Relaxed structures: KI

In KI, every I atom was replaced by F, Cl or Br. Each began in the structure of KI, and the atoms and the lattice relaxed within its symmetry.

KF (Fm-3m), relaxed in r2SCAN+rVV10 (VASP):
{"group": "Fm-3m", "cell": {"a": 5.28}, "sites": [["F", "4b", 0, 0, 0.5], ["K", "4a", 0, 0, 0]]}

KCl (Fm-3m), relaxed in r2SCAN+rVV10 (VASP):
{"group": "Fm-3m", "cell": {"a": 6.235}, "sites": [["Cl", "4b", 0, 0, 0.5], ["K", "4a", 0, 0, 0]]}

KBr (Fm-3m), held on the lattice of KI, relaxed in PBEsol (VASP):
{"group": "Fm-3m", "cell": {"a": 7.014}, "sites": [["Br", "4b", 0, 0, 0.5], ["K", "4a", 0, 0, 0]]}

KBr (Fm-3m), held on the lattice of KI, relaxed in LDA (Quantum ESPRESSO):
{"group": "Fm-3m", "cell": {"a": 6.813}, "sites": [["Br", "4b", 0, 0, 0.5], ["K", "4a", 0, 0, 0]]}

KBr (Fm-3m), held on the lattice of KI, relaxed in r2SCAN+rVV10 (VASP):
{"group": "Fm-3m", "cell": {"a": 7.014}, "sites": [["Br", "4b", 0, 0, 0.5], ["K", "4a", 0, 0, 0]]}

KBr (Fm-3m), held on the lattice of KI, relaxed in PBE (SIESTA):
{"group": "Fm-3m", "cell": {"a": 7.16}, "sites": [["Br", "4b", 0, 0, 0.5], ["K", "4a", 0, 0, 0]]}
